Relaxed structures: BaPd2GaSb

Films of BaPd2GaSb with (100) faces were cut to different thicknesses. Each has the bulk's composition, and bare surfaces. Indices refer to the conventional cell of the ordered crystal (P4/nmm). The in-plane lattice was held at the bulk's, and all atoms relaxed.

BaPd2GaSb (P4/nmm), relaxed in r2SCAN (VASP):
{"group": "P4/nmm", "origin": 2, "cell": {"a": 4.683, "c": 10.452}, "sites": [["Ba", "2c", 0.25, 0.25, 0.7492], ["Ga", "2b", 0.25, 0.75, 0.5], ["Pd", "2a", 0.25, 0.75, 0], ["Pd", "2c", 0.25, 0.25, 0.3974], ["Sb", "2c", 0.25, 0.25, 0.133]]}

The (100) surface of BaPd2GaSb (P4/nmm), 4.6 Å film, relaxed in PBEsol (VASP):
10
Lattice="4.6268 0 0 0 10.3434 0 0 0 15.3134" pbc="T T F"
Ga 2.313 4.516 6.302
Ba 0 7.909 6.302
Sb 0 1.547 6.402
Pd 2.313 0.306 6.941
Pd 0 4.19 7.148
Pd 2.313 6.154 8.165
Pd 0 10.037 8.373
Sb 2.313 8.797 8.911
Ba 2.313 2.435 9.011
Ga 0 5.827 9.011

The (100) surface of BaPd2GaSb (P4/nmm), 4.6 Å film, relaxed in r2SCAN (VASP):
10
Lattice="4.6824 0 0 0 10.453 0 0 0 15.3134" pbc="T T F"
Ga 2.341 4.67 6.302
Ba 0 7.98 6.287
Sb 0 1.549 6.398
Pd 2.341 0.313 6.943
Pd 0 4.237 7.08
Pd 2.341 6.216 8.234
Pd 0 10.14 8.37
Sb 2.341 8.904 8.916
Ba 2.341 2.473 9.026
Ga 0 5.783 9.011

The (100) surface of BaPd2GaSb (P4/nmm), 6.9 Å film, relaxed in PBEsol (VASP):
15
Lattice="4.6268 0 0 0 10.3434 0 0 0 17.6267" pbc="T T F"
Sb 0 1.31 6.353
Ba 0 7.861 6.402
Pd 2.313 0.124 6.742
Pd 0 3.988 6.665
Ga 2.313 5.048 6.664
Pd 0 0.041 8.813
Ba 2.313 2.526 8.813
Ga 0 5.232 8.813
Pd 2.313 6.349 8.813
Sb 2.313 8.928 8.813
Pd 2.313 0.124 10.885
Pd 0 3.988 10.961
Ga 2.313 5.048 10.963
Ba 0 7.861 11.225
Sb 0 1.31 11.274

The (100) surface of BaPd2GaSb (P4/nmm), 6.9 Å film, relaxed in r2SCAN (VASP):
15
Lattice="4.6824 0 0 0 10.453 0 0 0 17.6267" pbc="T T F"
Sb 0 1.308 6.322
Ba 0 7.953 6.354
Pd 2.341 0.129 6.727
Pd 0 4.036 6.664
Ga 2.341 5.125 6.659
Pd 0 0.014 8.813
Ba 2.341 2.541 8.813
Ga 0 5.273 8.813
Pd 2.341 6.417 8.813
Sb 2.341 9.025 8.813
Pd 2.341 0.129 10.899
Pd 0 4.036 10.963
Ga 2.341 5.125 10.967
Sb 0 1.308 11.305
Ba 0 7.953 11.273

The (100) surface of BaPd2GaSb (P4/nmm), 9.3 Å film, relaxed in PBEsol (VASP):
20
Lattice="4.6268 0 0 0 10.3434 0 0 0 19.9401" pbc="T T F"
Sb 0 1.426 6.143
Ba 0 7.92 6.483
Pd 2.313 0.254 6.747
Ga 2.313 5.117 6.68
Pd 0 4.054 6.786
Pd 0 0.026 8.438
Ba 2.313 2.539 8.796
Pd 2.313 6.433 8.815
Ga 0 5.256 8.946
Sb 2.313 9.112 8.939
Sb 0 1.231 11.001
Ga 2.313 5.088 10.994
Pd 0 3.911 11.126
Ba 0 7.805 11.144
Pd 2.313 10.318 11.502
Pd 2.313 6.29 13.154
Pd 0 10.089 13.193
Ga 0 5.226 13.26
Ba 2.313 2.424 13.457
Sb 2.313 8.918 13.797
